Relaxed structures: InGa4Al2As7

In InGa4Al2As7, every As atom was replaced by N or Sb. Each began in the structure of InGa4Al2As7, and the atoms and the lattice relaxed within its symmetry.

InGa4Al2As7 (R3m), relaxed in r2SCAN (VASP):
{"group": "R3m", "cell": {"a": 4.054, "c": 69.641}, "sites": [["Al", "3a", 0, 0, 0.1433], ["Al", "3a", 0, 0, 0.4298], ["As", "3a", 0, 0, 0.0381], ["As", "3a", 0, 0, 0.1786], ["As", "3a", 0, 0, 0.3187], ["As", "3a", 0, 0, 0.4651], ["As", "3a", 0, 0, 0.6055], ["As", "3a", 0, 0, 0.7517], ["As", "3a", 0, 0, 0.8921], ["Ga", "3a", 0, 0, 0.2836], ["Ga", "3a", 0, 0, 0.5702], ["Ga", "3a", 0, 0, 0.7163], ["Ga", "3a", 0, 0, 0.8568], ["In", "3a", 0, 0, 0.0003]]}

InGa4Al2As7 (R3m), relaxed in PBEsol (VASP):
{"group": "R3m", "cell": {"a": 4.051, "c": 69.559}, "sites": [["Al", "3a", 0, 0, 0.5703], ["Al", "3a", 0, 0, 0.8567], ["As", "3a", 0, 0, 0.1079], ["As", "3a", 0, 0, 0.2484], ["As", "3a", 0, 0, 0.3945], ["As", "3a", 0, 0, 0.5349], ["As", "3a", 0, 0, 0.6813], ["As", "3a", 0, 0, 0.8213], ["As", "3a", 0, 0, 0.962], ["Ga", "3a", 0, 0, 0.1431], ["Ga", "3a", 0, 0, 0.2838], ["Ga", "3a", 0, 0, 0.4298], ["Ga", "3a", 0, 0, 0.7164], ["In", "3a", 0, 0, 0.9997]]}

InGa4Al2N7 (R3m), relaxed in r2SCAN (VASP):
{"group": "R3m", "cell": {"a": 3.203, "c": 55.33}, "sites": [["Al", "3a", 0, 0, 0.143], ["Al", "3a", 0, 0, 0.4313], ["Ga", "3a", 0, 0, 0.2827], ["Ga", "3a", 0, 0, 0.5691], ["Ga", "3a", 0, 0, 0.7186], ["Ga", "3a", 0, 0, 0.8556], ["In", "3a", 0, 0, 0.0009], ["N", "3a", 0, 0, 0.0401], ["N", "3a", 0, 0, 0.1769], ["N", "3a", 0, 0, 0.3174], ["N", "3a", 0, 0, 0.4655], ["N", "3a", 0, 0, 0.6043], ["N", "3a", 0, 0, 0.754], ["N", "3a", 0, 0, 0.8907]]}

InGa4Al2N7 (R3m), relaxed in PBEsol (VASP):
{"group": "R3m", "cell": {"a": 3.2, "c": 55.249}, "sites": [["Al", "3a", 0, 0, 0.143], ["Al", "3a", 0, 0, 0.4312], ["Ga", "3a", 0, 0, 0.2827], ["Ga", "3a", 0, 0, 0.5692], ["Ga", "3a", 0, 0, 0.7184], ["Ga", "3a", 0, 0, 0.8557], ["In", "3a", 0, 0, 0.0009], ["N", "3a", 0, 0, 0.0401], ["N", "3a", 0, 0, 0.1771], ["N", "3a", 0, 0, 0.3174], ["N", "3a", 0, 0, 0.4655], ["N", "3a", 0, 0, 0.6044], ["N", "3a", 0, 0, 0.7538], ["N", "3a", 0, 0, 0.8908]]}

InGa4Al2Sb7 (R3m), relaxed in r2SCAN (VASP):
{"group": "R3m", "cell": {"a": 4.393, "c": 75.317}, "sites": [["Al", "3a", 0, 0, 0.1434], ["Al", "3a", 0, 0, 0.4294], ["Ga", "3a", 0, 0, 0.2838], ["Ga", "3a", 0, 0, 0.5705], ["Ga", "3a", 0, 0, 0.7158], ["Ga", "3a", 0, 0, 0.8571], ["In", "3a", 0, 0, 0.0001], ["Sb", "3a", 0, 0, 0.0376], ["Sb", "3a", 0, 0, 0.1789], ["Sb", "3a", 0, 0, 0.319], ["Sb", "3a", 0, 0, 0.465], ["Sb", "3a", 0, 0, 0.6058], ["Sb", "3a", 0, 0, 0.7512], ["Sb", "3a", 0, 0, 0.8924]]}

InGa4Al2Sb7 (R3m), relaxed in PBEsol (VASP):
{"group": "R3m", "cell": {"a": 4.379, "c": 75.024}, "sites": [["Al", "3a", 0, 0, 0.1434], ["Al", "3a", 0, 0, 0.4294], ["Ga", "3a", 0, 0, 0.2838], ["Ga", "3a", 0, 0, 0.5705], ["Ga", "3a", 0, 0, 0.7157], ["Ga", "3a", 0, 0, 0.8571], ["In", "3a", 0, 0, 0.0001], ["Sb", "3a", 0, 0, 0.0376], ["Sb", "3a", 0, 0, 0.179], ["Sb", "3a", 0, 0, 0.319], ["Sb", "3a", 0, 0, 0.4651], ["Sb", "3a", 0, 0, 0.6058], ["Sb", "3a", 0, 0, 0.7511], ["Sb", "3a", 0, 0, 0.8924]]}
